Relaxed structures: ScAl

Films of ScAl with (110) faces were cut to different thicknesses. Each has the bulk's composition, and bare surfaces. The in-plane lattice was held at the bulk's, and all atoms relaxed.

The (110) surface of ScAl (Pm-3m), 7.1 Å film, relaxed in PBEsol (GPAW):
6
Lattice="3.3446 0 0 0 4.73 0 0 0 17.7303" pbc="T T F"
Sc 1.672 0 6.428
Al 0 2.365 6.476
Al 0 0 8.865
Sc 1.672 2.365 8.865
Sc 1.672 0 11.303
Al 0 2.365 11.254

The (110) surface of ScAl (Pm-3m), 11.8 Å film, relaxed in PBEsol (GPAW):
10
Lattice="3.3446 0 0 0 4.73 0 0 0 22.4605" pbc="T T F"
Sc 1.672 0 6.361
Al 0 2.365 6.54
Al 0 0 8.762
Sc 1.672 2.365 8.925
Sc 1.672 0 11.23
Al 0 2.365 11.23
Sc 1.672 2.365 13.535
Al 0 0 13.699
Al 0 2.365 15.921
Sc 1.672 0 16.1

The (110) surface of ScAl (Pm-3m), 16.6 Å film, relaxed in PBEsol (GPAW):
14
Lattice="3.3446 0 0 0 4.73 0 0 0 27.1908" pbc="T T F"
Sc 1.672 0 6.323
Al 0 2.365 6.557
Al 0 0 8.717
Sc 1.672 2.365 8.943
Sc 1.672 0 11.192
Al 0 2.365 11.278
Al 0 0 13.595
Sc 1.672 2.365 13.595
Al 0 2.365 15.912
Sc 1.672 0 15.998
Sc 1.672 2.365 18.248
Al 0 0 18.474
Al 0 2.365 20.633
Sc 1.672 0 20.868

The (110) surface of ScAl (Pm-3m), 21.3 Å film, relaxed in PBEsol (GPAW):
18
Lattice="3.3446 0 0 0 4.73 0 0 0 31.9211" pbc="T T F"
Sc 1.672 0 6.31
Al 0 2.365 6.57
Al 0 0 8.695
Sc 1.672 2.365 8.953
Sc 1.672 0 11.167
Al 0 2.365 11.298
Al 0 0 13.557
Sc 1.672 2.365 13.615
Sc 1.672 0 15.961
Al 0 2.365 15.961
Sc 1.672 2.365 18.306
Al 0 0 18.365
Al 0 2.365 20.623
Sc 1.672 0 20.754
Sc 1.672 2.365 22.968
Al 0 0 23.226
Al 0 2.365 25.351
Sc 1.672 0 25.611
